MnP2O7 (P21)

The starting structure is Materials Project mp-26982.

VASP relaxed the atoms and the lattice in PBE+U, with PBE PAW potentials (O, P, Mn_pv), a 520 eV cutoff, Gaussian smearing of 0.05 eV, U = 3.9 eV on Mn d and 5×3×4 k-points along the computed cell's own vectors. r2SCAN was run once at that geometry, with no U, from the same starting spins. The spins are collinear and spin–orbit coupling is left out, so no moment has an orbital part. An atom's moment is the part within a sphere round it, so the atoms' moments needn't add up to the cell's. In a test, such moments on V to Ni lay typically 0.2 to 0.4 μB from measured ordered moments. In a test, a search of spin orders like the one below ended with antiparallel spins for three in four known antiferromagnets, and with parallel ones for seven in eight ferromagnets.

Computing times, on virtual CPUs of a shared Intel Xeon server
Method | k-points | Work | Runs | Total CPU time
PBE+U (VASP) | 5×3×4 | 1 cell of 20 atoms, relaxed | 3 | 35 min
r2SCAN (VASP) | 5×3×4 | 1 cell of 20 atoms, fixed geometry | 1 | 27 min
A total includes any relaxation, mostly from another method's geometry, and further runs for band edges, spin states, other properties or references, whose cells and meshes can differ.

The PBE+U formation energy is against the pure elements, each relaxed by the same method but with no U on Mn. It includes the fitted corrections of Wang et al. (2021) that the Materials Project uses: −0.687 eV for each O and −1.668 eV for each Mn. In a test on known compounds, such values lay typically 0.05 eV per atom from measured enthalpies, and over 0.18 in one case of ten. It doesn't show whether the crystal is stable against other compounds.

The crystal is monoclinic (P21). Its 20-atom cell in POSCAR format:
MnP2O7
1.0
4.7738 0 0.0247
0 7.8863 0
-1.9151 0 6.6178
O P Mn
14 4 2
Direct
0.4216 0.0707 0.0893
0.9595 0.1785 0.17
0.0405 0.6785 0.83
0.13 0.3293 0.9112
0.1455 0.9419 0.4632
0.2822 0.6257 0.5141
0.4183 0.3098 0.6374
0.5784 0.5707 0.9107
0.8545 0.4419 0.5368
0.4216 0.3564 0.2686
0.5784 0.8564 0.7314
0.5817 0.8098 0.3626
0.7178 0.1257 0.4859
0.87 0.8293 0.0888
0.2316 0.226 0.1046
0.7684 0.726 0.8954
0.3862 0.8096 0.5069
0.6138 0.3096 0.4931
0.779 0.9915 0.2705
0.221 0.4915 0.7295

Spin moments in μB, in the same order of atoms:
PBE+U: −0.02 −0.04 −0.04 −0.03 −0.02 −0.04 −0.04 −0.02 −0.02 0.00 0.00 −0.04 −0.04 −0.03 0.01 0.01 0.01 0.01 3.11 3.11
r2SCAN: 0.01 0.00 0.00 0.01 0.01 0.00 0.00 0.01 0.01 0.01 0.01 0.00 0.00 0.01 0.01 0.01 0.01 0.01 2.86 2.86

Property | Method and value
Net spin moment of the 20-atom cell | PBE+U gives 6.00 μB, r2SCAN gives 6.00 μB
Formation energy | PBE+U gives −2.388 eV/atom
Volume | PBE+U gives 12.48 Å³ per atom

In PBE+U the state given has parallel spins, and a gap at the computed k-points. Its spins started with sizes of 5 μB on Mn. The crystal was first relaxed from a start with parallel spins, and one other pattern of signs was then tried at that geometry. The first state is the one given. The other had antiparallel spins that cancel, and lay 4 meV per atom of Mn above it. So small a difference leaves the true order open. The relaxation kept the symmetry of the atoms and their starting spins. Any distortions of under 0.02 Å were then averaged out.